Relaxed structures: FeS

In FeS, a fraction x of the Fe atoms was replaced by Co. Every composition used one cell of 8 atoms with 4 of these sites, and the atoms and the lattice relaxed.

FeS (P4/nmm), relaxed in vdW-DF-cx (SIESTA):
{"group": "P4/nmm", "origin": 2, "cell": {"a": 3.556, "c": 4.889}, "sites": [["Fe", "2b", 0.25, 0.75, 0.5], ["S", "2c", 0.25, 0.25, 0.2466]]}

Fe3CoS4 (I-42m), relaxed in rVV10 (our DFT code):
{"group": "I-42m", "cell": {"a": 5.104, "c": 10.029}, "sites": [["Co", "2a", 0, 0, 0], ["Fe", "2b", 0, 0, 0.5], ["Fe", "4c", 0, 0.5, 0], ["S", "8i", 0.2467, 0.2467, 0.6226]]}

Fe3CoS4 (I-42m), relaxed in LDA (VASP):
{"group": "I-42m", "cell": {"a": 4.972, "c": 9.722}, "sites": [["Co", "2a", 0, 0, 0], ["Fe", "2b", 0, 0, 0.5], ["Fe", "4c", 0, 0.5, 0], ["S", "8i", 0.2472, 0.2472, 0.624]]}

Fe3CoS4 (I-42m), relaxed in HSE06+D3(BJ) (our DFT code):
{"group": "I-42m", "cell": {"a": 4.967, "c": 9.461}, "sites": [["Co", "2a", 0, 0, 0], ["Fe", "2b", 0, 0, 0.5], ["Fe", "4c", 0, 0.5, 0], ["S", "8i", 0.246, 0.246, 0.6238]]}

FeCoS2 (P-4m2), relaxed in r2SCAN+D3(BJ) (our DFT code):
{"group": "P-4m2", "cell": {"a": 3.529, "c": 4.967}, "sites": [["Co", "1d", 0, 0, 0.5], ["Fe", "1c", 0.5, 0.5, 0.5], ["S", "2g", 0, 0.5, 0.2538]]}

FeCoS2 (P-4m2), relaxed in rVV10 (our DFT code):
{"group": "P-4m2", "cell": {"a": 3.592, "c": 5.019}, "sites": [["Co", "1d", 0, 0, 0.5], ["Fe", "1c", 0.5, 0.5, 0.5], ["S", "2g", 0, 0.5, 0.2512]]}

FeCoS2 (P-4m2), relaxed in LDA (VASP):
{"group": "P-4m2", "cell": {"a": 3.495, "c": 4.849}, "sites": [["Co", "1d", 0, 0, 0.5], ["Fe", "1c", 0.5, 0.5, 0.5], ["S", "2g", 0, 0.5, 0.2474]]}

FeCoS2 (P-4m2), relaxed in HSE06+D3(BJ) (our DFT code):
{"group": "P-4m2", "cell": {"a": 3.485, "c": 4.74}, "sites": [["Co", "1d", 0, 0, 0.5], ["Fe", "1c", 0.5, 0.5, 0.5], ["S", "2g", 0, 0.5, 0.247]]}

FeCoS2 (P-4m2), relaxed in vdW-DF-cx (SIESTA):
{"group": "P-4m2", "cell": {"a": 3.541, "c": 4.857}, "sites": [["Co", "1d", 0, 0, 0.5], ["Fe", "1c", 0.5, 0.5, 0.5], ["S", "2g", 0, 0.5, 0.2419]]}

FeCo3S4 (I-42m), spin-polarized, relaxed in rVV10 (our DFT code):
{"group": "I-42m", "cell": {"a": 5.101, "c": 9.935}, "sites": [["Co", "2a", 0, 0, 0], ["Co", "4c", 0, 0.5, 0], ["Fe", "2b", 0, 0, 0.5], ["S", "8i", 0.2471, 0.2471, 0.3743]]}

FeCo3S4 (I-42m), spin-polarized, relaxed in LDA (VASP) (doubtful):
{"group": "I-42m", "cell": {"a": 4.939, "c": 9.583}, "sites": [["Co", "2a", 0, 0, 0], ["Co", "4c", 0, 0.5, 0], ["Fe", "2b", 0, 0, 0.5], ["S", "8i", 0.2471, 0.2471, 0.3712]]}

CoS (P4/nmm), spin-polarized, relaxed in r2SCAN+D3(BJ) (our DFT code):
{"group": "P4/nmm", "origin": 2, "cell": {"a": 3.605, "c": 4.81}, "sites": [["Co", "2b", 0.25, 0.75, 0.5], ["S", "2c", 0.25, 0.25, 0.2546]]}

CoS (P4/nmm), spin-polarized, relaxed in rVV10 (our DFT code):
{"group": "P4/nmm", "origin": 2, "cell": {"a": 3.65, "c": 4.886}, "sites": [["Co", "2b", 0.25, 0.75, 0.5], ["S", "2c", 0.25, 0.25, 0.25]]}

CoS (P4/nmm), spin-polarized, relaxed in LDA (VASP) (doubtful):
{"group": "P4/nmm", "origin": 2, "cell": {"a": 3.505, "c": 4.685}, "sites": [["Co", "2b", 0.25, 0.75, 0.5], ["S", "2c", 0.25, 0.25, 0.2374]]}

CoS (P4/nmm), spin-polarized, relaxed in HSE06+D3(BJ) (our DFT code) (doubtful):
{"group": "P4/nmm", "origin": 2, "cell": {"a": 3.642, "c": 4.471}, "sites": [["Co", "2b", 0.25, 0.75, 0.5], ["S", "2c", 0.25, 0.25, 0.2534]]}
